Relaxed structures: Pt4Ni3

The amount of Ag in Pt4Ni3 was varied, by putting it in place of one Ni atom (site 2 of 3) in cells of 28 and 14 atoms. In each cell the atoms and the lattice relaxed.

Ag substituting for Ni (site 2 of 3) in Pt4Ni3 (Cm), 8.33% Ag, spin-polarized, relaxed in PBEsol:
28
Lattice="5.7588 -4.0521 0.0367 -2.3881 2.6989 6.056 -5.7539 -6.7465 -0.0334" pbc="T T T"
Ni -5.695 -6.756 0.028
Ni 0.048 -8.12 0.06
Ni 0.045 -5.38 0.062
Ni -3.63 -8.023 0.832
Ni 2.037 -6.756 0.889
Ni -3.71 -5.405 0.853
Ni 2.098 -4.11 0.856
Pt -1.405 -9.445 1.716
Pt -1.388 -6.752 1.709
Pt -1.492 -4.076 1.679
Pt -1.474 -1.33 1.689
Ni -5.111 -6.716 2.521
Ni -5.109 -4.053 2.521
Ag 0.656 -2.703 2.499
Ni 0.643 -5.432 2.554
Pt -3.019 -8.071 3.418
Pt -3.09 -5.404 3.378
Pt 2.729 -4.068 3.444
Pt -3.086 -2.704 3.373
Pt -0.894 -6.744 4.391
Pt -0.952 -4.06 4.406
Pt -0.916 -1.35 4.406
Pt -0.883 1.355 4.39
Pt -4.485 -4.038 5.238
Pt -4.526 -1.343 5.21
Pt 1.252 -2.708 5.265
Pt 1.253 -0.006 5.279
Ni -2.381 0.01 6.039

Ag substituting for Ni (site 2 of 3) in Pt4Ni3 (Cm), 16.7% Ag, spin-polarized, relaxed in PBEsol:
14
Lattice="-0.0038 -5.4149 -0.0019 5.8125 -1.3497 0.0341 -2.4094 2.7079 6.071" pbc="T T T"
Ni 0.045 -2.717 0.078
Ni 2.11 -3.995 0.855
Ni 2.127 -1.417 0.862
Pt 4.298 -5.394 1.723
Pt 4.336 -2.726 1.733
Ag 0.664 0.007 2.508
Ni 0.645 -2.705 2.563
Pt 2.746 -4.036 3.454
Pt 2.762 -1.37 3.462
Pt -0.915 -1.359 4.428
Pt -0.934 1.36 4.43
Pt 1.242 -2.705 5.255
Pt 1.28 -0.001 5.274
Ni 3.387 -4.046 6.096
